Relaxed structures: La2O3

One point defect at a time was put into strained La2O3: O vacancy; La vacancy. The perfect cell has 30 atoms. Its lattice was held, and the atoms relaxed.

La2O3 (P6/mmm), under +2% of biaxial strain in the (0001) plane, relaxed in PBE+D3(BJ) (SIESTA):
{"group": "P6/mmm", "cell": {"a": 6.425, "c": 3.287}, "sites": [["La", "2d", "1/3", "2/3", 0.5], ["O", "3f", 0, 0.5, 0]]}

A neutral O vacancy in La2O3 (P6/mmm), under +2% of biaxial strain in the (0001) plane, 30-atom cell, spin-polarized, relaxed in PBEsol (VASP):
{"group": "C2/m", "cell": {"a": 14.416, "b": 11.129, "c": 9.106, "beta": 108.65}, "sites": [["La", "8j", 0.0841, 0.3344, 0.4187], ["La", "8j", 0.0857, 0.1766, 0.9137], ["La", "8j", 0.25, 0.3348, 0.2527], ["O", "2d", 0, 0.5, 0.5], ["O", "4e", 0.25, 0.25, 0], ["O", "4f", 0.25, 0.25, 0.5], ["O", "4i", 0.163, 0, 0.8344], ["O", "4i", 0.1671, 0.5, 0.334], ["O", "8j", 0.0826, 0.2484, 0.1648], ["O", "8j", 0.0843, 0.2525, 0.6692]]}

A neutral O vacancy in La2O3 (P6/mmm), under +2% of biaxial strain in the (0001) plane, 30-atom cell, spin-polarized, relaxed in PBE+D3(BJ) (SIESTA):
{"group": "C2/m", "cell": {"a": 14.632, "b": 11.129, "c": 9.192, "beta": 109.6}, "sites": [["La", "8j", 0.0837, 0.334, 0.4181], ["La", "8j", 0.0855, 0.1742, 0.914], ["La", "8j", 0.2498, 0.334, 0.2523], ["O", "2d", 0, 0.5, 0.5], ["O", "4e", 0.25, 0.25, 0], ["O", "4f", 0.25, 0.25, 0.5], ["O", "4i", 0.1633, 0, 0.8343], ["O", "4i", 0.166, 0.5, 0.3316], ["O", "8j", 0.0828, 0.2447, 0.1655], ["O", "8j", 0.0844, 0.252, 0.6687]]}

A neutral La vacancy in La2O3 (P6/mmm), under +2% of biaxial strain in the (0001) plane, 30-atom cell, spin-polarized, relaxed in PBEsol (VASP):
{"group": "R32", "cell": {"a": 11.129, "c": 19.358}, "sites": [["La", "3b", 0, 0, 0.5], ["La", "6c", 0, 0, 0.146], ["La", "6c", 0, 0, 0.3254], ["La", "9d", 0, 0.3198, 0], ["La", "9e", 0, 0.3272, 0.5], ["O", "18f", 0.0002, 0.1689, 0.2504], ["O", "18f", 0.0015, 0.1638, 0.5849], ["O", "18f", 0.0034, 0.1822, 0.0904]]}

A neutral La vacancy in La2O3 (P6/mmm), under +2% of biaxial strain in the (0001) plane, 30-atom cell, spin-polarized, relaxed in PBE+D3(BJ) (SIESTA) (doubtful):
{"group": "R32", "cell": {"a": 11.129, "c": 19.719}, "sites": [["La", "3b", 0, 0, 0.5], ["La", "6c", 0, 0, 0.1478], ["La", "6c", 0, 0, 0.3269], ["La", "9d", 0, 0.3146, 0], ["La", "9e", 0, 0.3265, 0.5], ["O", "18f", 0.0005, 0.168, 0.7504], ["O", "18f", 0.0015, 0.1641, 0.5852], ["O", "18f", 0.0017, 0.1805, 0.0901]]}
